Relaxed structures: H2PbRu2As2O10

In H2PbRu2As2O10, every Ru atom was replaced by Cr, Co or Ni. Each began in the structure of H2PbRu2As2O10, and the atoms and the lattice relaxed within its symmetry.

H2PbNi2As2O10 (C2/m), held on the lattice of H2PbRu2As2O10, spin-polarized, relaxed in PBE (VASP):
{"group": "C2/m", "cell": {"a": 9.401, "b": 6.492, "c": 7.632, "beta": 116.02}, "sites": [["As", "4i", 0.0698, 0.5, 0.7732], ["H", "4i", 0.2326, 0, 0.7247], ["Ni", "4f", 0.25, 0.25, 0.5], ["O", "4i", 0.1799, 0.5, 0.6378], ["O", "4i", 0.182, 0, 0.5791], ["O", "4i", 0.209, 0.5, 0.0084], ["O", "8j", 0.0479, 0.2766, 0.2737], ["Pb", "2a", 0, 0, 0]]}
